Relaxed structures: LaNiO3

In LaNiO3, one La atom in 8 was replaced by Sr or Y. All runs used one cell of 40 atoms, in which the atoms and the lattice relaxed.

Sr substituting for La in LaNiO3 (R-3c), 1 in 8, spin-polarized, relaxed in r2SCAN:
{"group": "R32", "cell": {"a": 10.885, "c": 13.083}, "sites": [["La", "3b", 0, 0, 0.5], ["La", "9d", 0, 0.5012, 0], ["La", "9e", 0, 0.5004, 0.5], ["Ni", "6c", 0, 0, 0.2492], ["Ni", "18f", 0.0008, 0.5001, 0.7498], ["O", "9d", 0, 0.2758, 0], ["O", "9d", 0, 0.7692, 0], ["O", "9e", 0, 0.2254, 0.5], ["O", "9e", 0, 0.7268, 0.5], ["O", "18f", 0.0594, 0.8937, 0.6659], ["O", "18f", 0.0599, 0.1699, 0.1702], ["Sr", "3a", 0, 0, 0]]}

Sr substituting for La in LaNiO3 (R-3c), 1 in 8, spin-polarized, relaxed in PBEsol (doubtful):
{"group": "R32", "cell": {"a": 10.801, "c": 12.944}, "sites": [["La", "3b", 0, 0, 0.5], ["La", "9d", 0, 0.5018, 0], ["La", "9e", 0, 0.5002, 0.5], ["Ni", "6c", 0, 0, 0.2485], ["Ni", "18f", 0.001, 0.5, 0.7497], ["O", "9d", 0, 0.2757, 0], ["O", "9d", 0, 0.7683, 0], ["O", "9e", 0, 0.2259, 0.5], ["O", "9e", 0, 0.7276, 0.5], ["O", "18f", 0.0607, 0.8948, 0.6659], ["O", "18f", 0.0609, 0.1708, 0.1703], ["Sr", "3a", 0, 0, 0]]}

Y substituting for La in LaNiO3 (R-3c), 1 in 8, spin-polarized, relaxed in r2SCAN:
{"group": "R32", "cell": {"a": 10.907, "c": 13.004}, "sites": [["La", "3b", 0, 0, 0.5], ["La", "9d", 0, 0.4994, 0], ["La", "9e", 0, 0.4998, 0.5], ["Ni", "6c", 0, 0, 0.2485], ["Ni", "18f", 0.0022, 0.5011, 0.7494], ["O", "9d", 0, 0.2793, 0], ["O", "9d", 0, 0.7876, 0], ["O", "9e", 0, 0.2235, 0.5], ["O", "9e", 0, 0.7217, 0.5], ["O", "18f", 0.053, 0.1621, 0.1632], ["O", "18f", 0.0554, 0.8888, 0.6679], ["Y", "3a", 0, 0, 0]]}

Y substituting for La in LaNiO3 (R-3c), 1 in 8, spin-polarized, relaxed in PBEsol (doubtful):
{"group": "R32", "cell": {"a": 10.813, "c": 12.862}, "sites": [["La", "3b", 0, 0, 0.5], ["La", "9d", 0, 0.4995, 0], ["La", "9e", 0, 0.4995, 0.5], ["Ni", "6c", 0, 0, 0.2488], ["Ni", "18f", 0.002, 0.5011, 0.7494], ["O", "9d", 0, 0.278, 0], ["O", "9d", 0, 0.7861, 0], ["O", "9e", 0, 0.2253, 0.5], ["O", "9e", 0, 0.7236, 0.5], ["O", "18f", 0.0549, 0.1624, 0.1626], ["O", "18f", 0.0577, 0.8904, 0.6675], ["Y", "3a", 0, 0, 0]]}
